Relaxed structures: NaAg3Li4S4

In NaAg3Li4S4, every Na atom was replaced by K or In. Each began in the structure of NaAg3Li4S4, and the atoms and the lattice relaxed within its symmetry.

NaAg3Li4S4 (P-43m), relaxed in LDA (GPAW):
{"group": "P-43m", "cell": {"a": 5.882}, "sites": [["Ag", "3c", 0, 0.5, 0.5], ["Li", "1b", 0.5, 0.5, 0.5], ["Li", "3d", 0, 0, 0.5], ["Na", "1a", 0, 0, 0], ["S", "4e", 0.2548, 0.2548, 0.2548]]}

NaAg3Li4S4 (P-43m), relaxed in PBEsol (SIESTA):
{"group": "P-43m", "cell": {"a": 5.978}, "sites": [["Ag", "3c", 0, 0.5, 0.5], ["Li", "1b", 0.5, 0.5, 0.5], ["Li", "3d", 0, 0, 0.5], ["Na", "1a", 0, 0, 0], ["S", "4e", 0.2543, 0.2543, 0.2543]]}

KAg3Li4S4 (P-43m), unstable to distortion according to a learned potential, relaxed in PBEsol (SIESTA):
{"group": "P-43m", "cell": {"a": 6.1}, "sites": [["Ag", "3c", 0, 0.5, 0.5], ["K", "1a", 0, 0, 0], ["Li", "1b", 0.5, 0.5, 0.5], ["Li", "3d", 0, 0, 0.5], ["S", "4e", 0.267, 0.267, 0.267]]}

InAg3Li4S4 (P-43m), unstable to distortion according to a learned potential, relaxed in LDA (GPAW):
{"group": "P-43m", "cell": {"a": 6.002}, "sites": [["Ag", "3c", 0, 0.5, 0.5], ["In", "1a", 0, 0, 0], ["Li", "1b", 0.5, 0.5, 0.5], ["Li", "3d", 0, 0, 0.5], ["S", "4e", 0.2676, 0.2676, 0.2676]]}

InAg3Li4S4 (P-43m), unstable to distortion according to a learned potential, relaxed in PBEsol (SIESTA):
{"group": "P-43m", "cell": {"a": 6.107}, "sites": [["Ag", "3c", 0, 0.5, 0.5], ["In", "1a", 0, 0, 0], ["Li", "1b", 0.5, 0.5, 0.5], ["Li", "3d", 0, 0, 0.5], ["S", "4e", 0.2678, 0.2678, 0.2678]]}
